Relaxed structures: BaCu2In

Films of BaCu2In with (11-20) faces were cut to different thicknesses. Each has the bulk's composition, and bare surfaces. Indices refer to the conventional cell of the ordered crystal (R-3m). The in-plane lattice was held at the bulk's, and all atoms relaxed.

BaCu2In (R-3m), relaxed in r2SCAN+SOC:
{"group": "R-3m", "cell": {"a": 4.517, "c": 17.056}, "sites": [["Ba", "3a", 0, 0, 0], ["Cu", "6c", 0, 0, 0.1859], ["In", "3b", 0, 0, 0.5]]}

The (11-20) surface of BaCu2In (R-3m), 4.5 Å film, relaxed in r2SCAN:
8
Lattice="7.7176 -0.0602 0 -2.3822 5.7857 0 0 0 15.2435" pbc="T T F"
In -1.191 2.893 6.289
Ba 2.668 2.863 6.436
Cu 4.972 0.622 6.702
Cu 0.364 5.104 6.702
Cu 5.414 2.181 8.542
Cu -0.078 3.545 8.542
Ba 0 0 8.808
In 3.859 -0.03 8.955

The (11-20) surface of BaCu2In (R-3m), 4.5 Å film, relaxed in PBEsol:
8
Lattice="7.6004 -0.0059 0 -2.3061 5.6873 0 0 0 15.2435" pbc="T T F"
In -1.153 2.844 6.281
Ba 2.647 2.841 6.509
Cu 4.912 0.635 6.695
Cu 0.383 5.046 6.695
Cu 5.336 2.2 8.549
Cu -0.041 3.482 8.549
Ba 0 0 8.734
In 3.8 -0.003 8.963

The (11-20) surface of BaCu2In (R-3m), 4.5 Å film, relaxed in r2SCAN+SOC:
8
Lattice="7.7153 -0.06 0 -2.3813 5.7839 0 0 0 15.2435" pbc="T T F"
In -1.191 2.892 6.286
Ba 2.667 2.862 6.432
Cu 4.967 0.624 6.702
Cu 0.367 5.1 6.702
Cu 5.416 2.178 8.542
Cu -0.082 3.546 8.542
Ba 0 0 8.812
In 3.858 -0.03 8.957

The (11-20) surface of BaCu2In (R-3m), 6.7 Å film, relaxed in r2SCAN:
12
Lattice="7.7176 -0.0602 0 -2.3822 5.7857 0 0 0 17.487" pbc="T T F"
Ba 2.668 2.863 6.236
In -1.191 2.893 6.43
Cu 4.915 0.732 6.566
Cu 0.421 4.994 6.566
Ba 0 0 8.743
In 3.859 -0.03 8.743
Cu 5.332 2.205 8.743
Cu 0.003 3.521 8.743
Cu 4.915 0.732 10.921
Cu 0.421 4.994 10.921
In -1.191 2.893 11.057
Ba 2.668 2.863 11.251

The (11-20) surface of BaCu2In (R-3m), 6.7 Å film, relaxed in PBEsol:
12
Lattice="7.6004 -0.0059 0 -2.3061 5.6873 0 0 0 17.487" pbc="T T F"
Ba 2.647 2.841 6.331
In -1.153 2.844 6.432
Cu 4.867 0.731 6.566
Cu 0.427 4.95 6.566
Ba 0 0 8.743
In 3.8 -0.003 8.743
Cu 5.248 2.227 8.743
Cu 0.046 3.454 8.743
Cu 4.867 0.731 10.921
Cu 0.427 4.95 10.921
In -1.153 2.844 11.055
Ba 2.647 2.841 11.156

The (11-20) surface of BaCu2In (R-3m), 6.7 Å film, relaxed in r2SCAN+SOC:
12
Lattice="7.7153 -0.06 0 -2.3813 5.7839 0 0 0 17.487" pbc="T T F"
Ba 2.667 2.862 6.236
In -1.191 2.892 6.43
Cu 4.914 0.733 6.568
Cu 0.42 4.991 6.568
Ba 0 0 8.743
In 3.858 -0.03 8.743
Cu 5.333 2.202 8.743
Cu 0.001 3.521 8.743
Cu 4.914 0.733 10.919
Cu 0.42 4.991 10.919
In -1.191 2.892 11.057
Ba 2.667 2.862 11.251

The (11-20) surface of BaCu2In (R-3m), 9.0 Å film, relaxed in r2SCAN:
16
Lattice="7.7176 -0.0602 0 -2.3822 5.7857 0 0 0 19.7305" pbc="T T F"
Ba 2.668 2.863 6.205
In -1.191 2.893 6.342
Cu 4.917 0.734 6.648
Cu 0.419 4.991 6.648
Ba 0 0 8.629
Cu 5.347 2.184 8.66
Cu -0.012 3.542 8.66
In 3.859 -0.03 8.843
In -1.191 2.893 10.887
Cu 5.038 0.619 11.071
Ba 2.668 2.863 11.101
Cu 0.297 5.107 11.071
Cu 5.469 2.068 13.083
Cu -0.133 3.657 13.083
In 3.859 -0.03 13.388
Ba 0 0 13.525

The (11-20) surface of BaCu2In (R-3m), 9.0 Å film, relaxed in PBEsol:
16
Lattice="7.6004 -0.0059 0 -2.3061 5.6873 0 0 0 19.7305" pbc="T T F"
In -1.153 2.844 6.346
Ba 2.647 2.841 6.324
Cu 4.867 0.731 6.65
Cu 0.427 4.95 6.65
Ba 0 0 8.64
Cu 5.267 2.202 8.661
Cu 0.028 3.479 8.661
In 3.8 -0.003 8.852
In -1.153 2.844 10.879
Cu 4.981 0.633 11.07
Ba 2.647 2.841 11.091
Cu 0.313 5.049 11.07
Cu 5.38 2.104 13.081
Cu -0.086 3.578 13.081
Ba 0 0 13.407
In 3.8 -0.003 13.385

The (11-20) surface of BaCu2In (R-3m), 9.0 Å film, relaxed in r2SCAN+SOC:
16
Lattice="7.7153 -0.06 0 -2.3813 5.7839 0 0 0 19.7305" pbc="T T F"
Ba 2.667 2.862 6.201
In -1.191 2.892 6.346
Cu 4.914 0.735 6.647
Cu 0.42 4.989 6.647
Ba 0 0 8.63
Cu 5.345 2.182 8.662
Cu -0.012 3.542 8.662
In 3.858 -0.03 8.842
In -1.191 2.892 10.889
Cu 5.037 0.62 11.068
Ba 2.667 2.862 11.101
Cu 0.297 5.103 11.068
Cu 5.468 2.067 13.084
Cu -0.134 3.657 13.084
In 3.858 -0.03 13.384
Ba 0 0 13.529
